Relaxed structures: ZrV3C4

In ZrV3C4, one C atom in 16 (next to 6 V) was replaced by B, N or O. All runs used one cell of 32 atoms, in which the atoms and the lattice relaxed.

ZrV3C4 (R-3m), relaxed in HSE06:
{"group": "R-3m", "cell": {"a": 3.013, "c": 29.436}, "sites": [["C", "6c", 0, 0, 0.1273], ["C", "6c", 0, 0, 0.3825], ["V", "3b", 0, 0, 0.5], ["V", "6c", 0, 0, 0.2453], ["Zr", "3a", 0, 0, 0]]}

B substituting for C (next to 6 V) in ZrV3C4 (R-3m), 1 in 16, relaxed in r2SCAN:
{"group": "R3m", "cell": {"a": 6.108, "c": 29.534}, "sites": [["B", "3a", 0, 0, 0.8724], ["C", "3a", 0, 0, 0.1266], ["C", "3a", 0, 0, 0.3824], ["C", "3a", 0, 0, 0.6185], ["C", "9b", 0.1667, 0.3334, 0.2062], ["C", "9b", 0.167, 0.334, 0.4607], ["C", "9b", 0.1673, 0.3345, 0.9512], ["C", "9b", 0.1675, 0.3351, 0.7153], ["V", "3a", 0, 0, 0.2462], ["V", "3a", 0, 0, 0.4988], ["V", "3a", 0, 0, 0.757], ["V", "9b", 0.0043, 0.5022, 0.7545], ["V", "9b", 0.0087, 0.5043, 0.2451], ["V", "9b", 0.1759, 0.3517, 0.8331], ["Zr", "3a", 0, 0, 0.9986], ["Zr", "9b", 0.0002, 0.5001, 0.0005]]}

B substituting for C (next to 6 V) in ZrV3C4 (R-3m), 1 in 16, relaxed in PBEsol:
{"group": "R3m", "cell": {"a": 6.06, "c": 29.346}, "sites": [["B", "3a", 0, 0, 0.1278], ["C", "3a", 0, 0, 0.3816], ["C", "3a", 0, 0, 0.6174], ["C", "3a", 0, 0, 0.8735], ["C", "9b", 0.0001, 0.5001, 0.1272], ["C", "9b", 0.0004, 0.5002, 0.3824], ["C", "9b", 0.0007, 0.5003, 0.8725], ["C", "9b", 0.001, 0.5005, 0.6178], ["V", "3a", 0, 0, 0.2436], ["V", "3a", 0, 0, 0.5008], ["V", "3a", 0, 0, 0.7542], ["V", "9b", 0.0177, 0.5088, 0.5005], ["V", "9b", 0.1681, 0.3363, 0.5788], ["V", "9b", 0.171, 0.342, 0.088], ["Zr", "3a", 0, 0, 0.0011], ["Zr", "9b", 0.1669, 0.3337, 0.333]]}

B substituting for C (next to 6 V) in ZrV3C4 (R-3m), 1 in 16, relaxed in HSE06:
{"group": "R3m", "cell": {"a": 6.072, "c": 29.219}, "sites": [["B", "3a", 0, 0, 0.1283], ["C", "3a", 0, 0, 0.3817], ["C", "3a", 0, 0, 0.6172], ["C", "3a", 0, 0, 0.8739], ["C", "9b", 0.0001, 0.5, 0.1271], ["C", "9b", 0.0016, 0.5008, 0.3824], ["C", "9b", 0.0017, 0.5009, 0.8724], ["C", "9b", 0.0027, 0.5013, 0.6178], ["V", "3a", 0, 0, 0.2417], ["V", "3a", 0, 0, 0.5011], ["V", "3a", 0, 0, 0.754], ["V", "9b", 0.0254, 0.5127, 0.5003], ["V", "9b", 0.1705, 0.341, 0.5786], ["V", "9b", 0.171, 0.342, 0.0889], ["Zr", "3a", 0, 0, 0.002], ["Zr", "9b", 0.1668, 0.3336, 0.3327]]}

N substituting for C (next to 6 V) in ZrV3C4 (R-3m), 1 in 16, relaxed in r2SCAN:
{"group": "R3m", "cell": {"a": 6.079, "c": 29.593}, "sites": [["C", "3a", 0, 0, 0.1269], ["C", "3a", 0, 0, 0.3825], ["C", "3a", 0, 0, 0.6181], ["C", "9b", 0.1671, 0.3342, 0.9509], ["C", "9b", 0.1672, 0.3344, 0.2062], ["C", "9b", 0.1673, 0.3347, 0.461], ["C", "9b", 0.1674, 0.3347, 0.7154], ["N", "3a", 0, 0, 0.8723], ["V", "3a", 0, 0, 0.2465], ["V", "3a", 0, 0, 0.4985], ["V", "3a", 0, 0, 0.7565], ["V", "9b", 0.0063, 0.5031, 0.7542], ["V", "9b", 0.0091, 0.5045, 0.2449], ["V", "9b", 0.1754, 0.3508, 0.8337], ["Zr", "3a", 0, 0, 0.9985], ["Zr", "9b", 0.1667, 0.3335, 0.3338]]}

N substituting for C (next to 6 V) in ZrV3C4 (R-3m), 1 in 16, relaxed in PBEsol:
{"group": "R3m", "cell": {"a": 6.034, "c": 29.383}, "sites": [["C", "3a", 0, 0, 0.382], ["C", "3a", 0, 0, 0.6172], ["C", "3a", 0, 0, 0.8731], ["C", "9b", 0.0003, 0.5001, 0.3826], ["C", "9b", 0.0007, 0.5004, 0.6178], ["C", "9b", 0.0011, 0.5005, 0.1272], ["C", "9b", 0.0013, 0.5006, 0.8723], ["N", "3a", 0, 0, 0.1279], ["V", "3a", 0, 0, 0.2441], ["V", "3a", 0, 0, 0.501], ["V", "3a", 0, 0, 0.7539], ["V", "9b", 0.0154, 0.5077, 0.4997], ["V", "9b", 0.1694, 0.3388, 0.5789], ["V", "9b", 0.1706, 0.3412, 0.0884], ["Zr", "3a", 0, 0, 0.0011], ["Zr", "9b", 0.0001, 0.5, 0.9997]]}

N substituting for C (next to 6 V) in ZrV3C4 (R-3m), 1 in 16, relaxed in HSE06:
{"group": "R3m", "cell": {"a": 6.032, "c": 29.375}, "sites": [["C", "3a", 0, 0, 0.3821], ["C", "3a", 0, 0, 0.6171], ["C", "3a", 0, 0, 0.8734], ["C", "9b", 0.001, 0.5005, 0.3827], ["C", "9b", 0.0015, 0.5007, 0.6176], ["C", "9b", 0.0016, 0.5008, 0.1271], ["C", "9b", 0.0017, 0.5008, 0.8722], ["N", "3a", 0, 0, 0.1278], ["V", "3a", 0, 0, 0.2431], ["V", "3a", 0, 0, 0.5014], ["V", "3a", 0, 0, 0.7535], ["V", "9b", 0.021, 0.5105, 0.4997], ["V", "9b", 0.1702, 0.3405, 0.579], ["V", "9b", 0.1711, 0.3423, 0.0887], ["Zr", "3a", 0, 0, 0.0017], ["Zr", "9b", 0.0001, 0.5001, 0.9995]]}

O substituting for C (next to 6 V) in ZrV3C4 (R-3m), 1 in 16, relaxed in r2SCAN:
{"group": "R3m", "cell": {"a": 6.086, "c": 29.655}, "sites": [["C", "3a", 0, 0, 0.1263], ["C", "3a", 0, 0, 0.3827], ["C", "3a", 0, 0, 0.6188], ["C", "9b", 0.0002, 0.5001, 0.6175], ["C", "9b", 0.1673, 0.3346, 0.2062], ["C", "9b", 0.1675, 0.335, 0.7153], ["C", "9b", 0.168, 0.336, 0.4613], ["O", "3a", 0, 0, 0.872], ["V", "3a", 0, 0, 0.246], ["V", "3a", 0, 0, 0.499], ["V", "3a", 0, 0, 0.7567], ["V", "9b", 0.0046, 0.5023, 0.7541], ["V", "9b", 0.0197, 0.5098, 0.2462], ["V", "9b", 0.1796, 0.3592, 0.8324], ["Zr", "3a", 0, 0, 0.998], ["Zr", "9b", 0.0001, 0.5, 0.0005]]}

O substituting for C (next to 6 V) in ZrV3C4 (R-3m), 1 in 16, relaxed in PBEsol:
{"group": "R3m", "cell": {"a": 6.041, "c": 29.442}, "sites": [["C", "3a", 0, 0, 0.3812], ["C", "3a", 0, 0, 0.6171], ["C", "3a", 0, 0, 0.8737], ["C", "9b", 0.0009, 0.5005, 0.6178], ["C", "9b", 0.0013, 0.5007, 0.1272], ["C", "9b", 0.0023, 0.5012, 0.872], ["C", "9b", 0.167, 0.3339, 0.7161], ["O", "3a", 0, 0, 0.1283], ["V", "3a", 0, 0, 0.2438], ["V", "3a", 0, 0, 0.5006], ["V", "3a", 0, 0, 0.7543], ["V", "9b", 0.0243, 0.5121, 0.5009], ["V", "9b", 0.1686, 0.3371, 0.579], ["V", "9b", 0.1758, 0.3516, 0.0872], ["Zr", "3a", 0, 0, 0.0016], ["Zr", "9b", 0.1668, 0.3336, 0.3329]]}

O substituting for C (next to 6 V) in ZrV3C4 (R-3m), 1 in 16, relaxed in HSE06:
{"group": "R3m", "cell": {"a": 6.037, "c": 29.454}, "sites": [["C", "3a", 0, 0, 0.381], ["C", "3a", 0, 0, 0.617], ["C", "3a", 0, 0, 0.8743], ["C", "9b", 0.0015, 0.5007, 0.127], ["C", "9b", 0.0017, 0.5008, 0.6177], ["C", "9b", 0.0032, 0.5016, 0.8719], ["C", "9b", 0.1668, 0.3337, 0.7161], ["O", "3a", 0, 0, 0.1282], ["V", "3a", 0, 0, 0.2431], ["V", "3a", 0, 0, 0.5008], ["V", "3a", 0, 0, 0.7544], ["V", "9b", 0.0281, 0.5141, 0.5013], ["V", "9b", 0.1694, 0.3388, 0.5788], ["V", "9b", 0.1769, 0.3537, 0.087], ["Zr", "3a", 0, 0, 0.0021], ["Zr", "9b", 0.1667, 0.3334, 0.3331]]}
